Relaxed structures: La2PtAuZn4

One point defect at a time was put into La2PtAuZn4: La vacancy (next to 3 Au and 10 Zn); Pt-on-La antisite (next to 3 Au and 10 Zn); Au vacancy. The perfect cell has 32 atoms. Its lattice was held, and the atoms relaxed.

A neutral La vacancy (next to 3 Au and 10 Zn) in La2PtAuZn4 (Amm2), 32-atom cell, relaxed in r2SCAN:
{"group": "Cmm2", "cell": {"a": 9.072, "b": 14.144, "c": 10.058}, "sites": [["Au", "2a", 0, 0, 0.1024], ["Au", "2b", 0, 0.5, 0.1281], ["Au", "4d", 0.2461, 0, 0.6302], ["La", "2b", 0, 0.5, 0.8292], ["La", "4c", 0.25, 0.25, 0.5002], ["La", "4d", 0.2382, 0, 0.3324], ["La", "4e", 0, 0.2472, 0.994], ["Pt", "4c", 0.25, 0.25, 0.2125], ["Pt", "4e", 0, 0.2671, 0.7109], ["Zn", "4e", 0, 0.0961, 0.6192], ["Zn", "4e", 0, 0.1607, 0.2775], ["Zn", "4e", 0, 0.3455, 0.2855], ["Zn", "4e", 0, 0.4092, 0.5386], ["Zn", "8f", 0.2371, 0.1543, 0.7898], ["Zn", "8f", 0.2479, 0.4047, 0.0469]]}

A neutral La vacancy (next to 3 Au and 10 Zn) in La2PtAuZn4 (Amm2), 32-atom cell, relaxed in PBEsol:
{"group": "Cmm2", "cell": {"a": 9.029, "b": 13.849, "c": 9.981}, "sites": [["Au", "2a", 0, 0, 0.1051], ["Au", "2b", 0, 0.5, 0.1267], ["Au", "4d", 0.2471, 0, 0.6293], ["La", "2b", 0, 0.5, 0.8285], ["La", "4c", 0.25, 0.25, 0.5021], ["La", "4d", 0.2406, 0, 0.3324], ["La", "4e", 0, 0.2476, 0.9972], ["Pt", "4c", 0.25, 0.25, 0.2141], ["Pt", "4e", 0, 0.2674, 0.7129], ["Zn", "4e", 0, 0.0971, 0.6037], ["Zn", "4e", 0, 0.1591, 0.2824], ["Zn", "4e", 0, 0.3455, 0.2874], ["Zn", "4e", 0, 0.4086, 0.5377], ["Zn", "8f", 0.2338, 0.1534, 0.7911], ["Zn", "8f", 0.2483, 0.4044, 0.0464]]}

A neutral Pt-on-La antisite (next to 3 Au and 10 Zn) in La2PtAuZn4 (Amm2), 32-atom cell, relaxed in r2SCAN:
{"group": "Cmm2", "cell": {"a": 9.072, "b": 14.144, "c": 10.058}, "sites": [["Au", "2a", 0, 0, 0.1075], ["Au", "2b", 0, 0.5, 0.126], ["Au", "4d", 0.2475, 0, 0.6285], ["La", "2b", 0, 0.5, 0.828], ["La", "4c", 0.25, 0.25, 0.504], ["La", "4d", 0.2427, 0, 0.3311], ["La", "4e", 0, 0.2491, 0.9979], ["Pt", "2a", 0, 0, 0.8283], ["Pt", "4c", 0.25, 0.25, 0.2145], ["Pt", "4e", 0, 0.2731, 0.7133], ["Zn", "4e", 0, 0.102, 0.6076], ["Zn", "4e", 0, 0.158, 0.2781], ["Zn", "4e", 0, 0.3438, 0.2874], ["Zn", "4e", 0, 0.4093, 0.5365], ["Zn", "8f", 0.2214, 0.15, 0.7939], ["Zn", "8f", 0.2488, 0.0946, 0.0447]]}

A neutral Pt-on-La antisite (next to 3 Au and 10 Zn) in La2PtAuZn4 (Amm2), 32-atom cell, relaxed in PBEsol:
{"group": "Cmm2", "cell": {"a": 9.029, "b": 13.849, "c": 9.981}, "sites": [["Au", "2a", 0, 0, 0.1075], ["Au", "2b", 0, 0.5, 0.1249], ["Au", "4d", 0.2481, 0, 0.6283], ["La", "2b", 0, 0.5, 0.8273], ["La", "4c", 0.25, 0.25, 0.5048], ["La", "4d", 0.2442, 0, 0.3309], ["La", "4e", 0, 0.2478, 0.0006], ["Pt", "2a", 0, 0, 0.8263], ["Pt", "4c", 0.25, 0.25, 0.2155], ["Pt", "4e", 0, 0.2736, 0.7151], ["Zn", "4e", 0, 0.1019, 0.5981], ["Zn", "4e", 0, 0.1565, 0.2833], ["Zn", "4e", 0, 0.3438, 0.2885], ["Zn", "4e", 0, 0.4089, 0.5353], ["Zn", "8f", 0.2197, 0.1502, 0.7943], ["Zn", "8f", 0.2498, 0.0951, 0.0445]]}

A neutral Au vacancy in La2PtAuZn4 (Amm2), 32-atom cell, relaxed in r2SCAN:
{"group": "Cmm2", "cell": {"a": 9.072, "b": 14.144, "c": 10.058}, "sites": [["Au", "2b", 0, 0.5, 0.1288], ["Au", "4d", 0.2453, 0, 0.6294], ["La", "2a", 0, 0, 0.8602], ["La", "2b", 0, 0.5, 0.83], ["La", "4c", 0.25, 0.25, 0.5001], ["La", "4d", 0.2363, 0, 0.3303], ["La", "4e", 0, 0.2541, 0], ["Pt", "4c", 0.25, 0.25, 0.2121], ["Pt", "4e", 0, 0.2574, 0.7126], ["Zn", "4e", 0, 0.0965, 0.5644], ["Zn", "4e", 0, 0.1649, 0.2877], ["Zn", "4e", 0, 0.3479, 0.2883], ["Zn", "4e", 0, 0.4081, 0.5429], ["Zn", "8f", 0.2423, 0.157, 0.7873], ["Zn", "8f", 0.2469, 0.095, 0.0526]]}

A neutral Au vacancy in La2PtAuZn4 (Amm2), 32-atom cell, relaxed in PBEsol:
{"group": "Cmm2", "cell": {"a": 9.029, "b": 13.849, "c": 9.981}, "sites": [["Au", "2b", 0, 0.5, 0.1278], ["Au", "4d", 0.246, 0, 0.6285], ["La", "2a", 0, 0, 0.856], ["La", "2b", 0, 0.5, 0.8302], ["La", "4c", 0.25, 0.25, 0.5013], ["La", "4d", 0.2384, 0, 0.3299], ["La", "4e", 0, 0.2548, 0.0012], ["Pt", "4c", 0.25, 0.25, 0.2128], ["Pt", "4e", 0, 0.2564, 0.7135], ["Zn", "4e", 0, 0.0964, 0.5592], ["Zn", "4e", 0, 0.1628, 0.289], ["Zn", "4e", 0, 0.3477, 0.2903], ["Zn", "4e", 0, 0.4072, 0.5433], ["Zn", "8f", 0.2431, 0.1565, 0.7894], ["Zn", "8f", 0.2455, 0.0951, 0.0512]]}
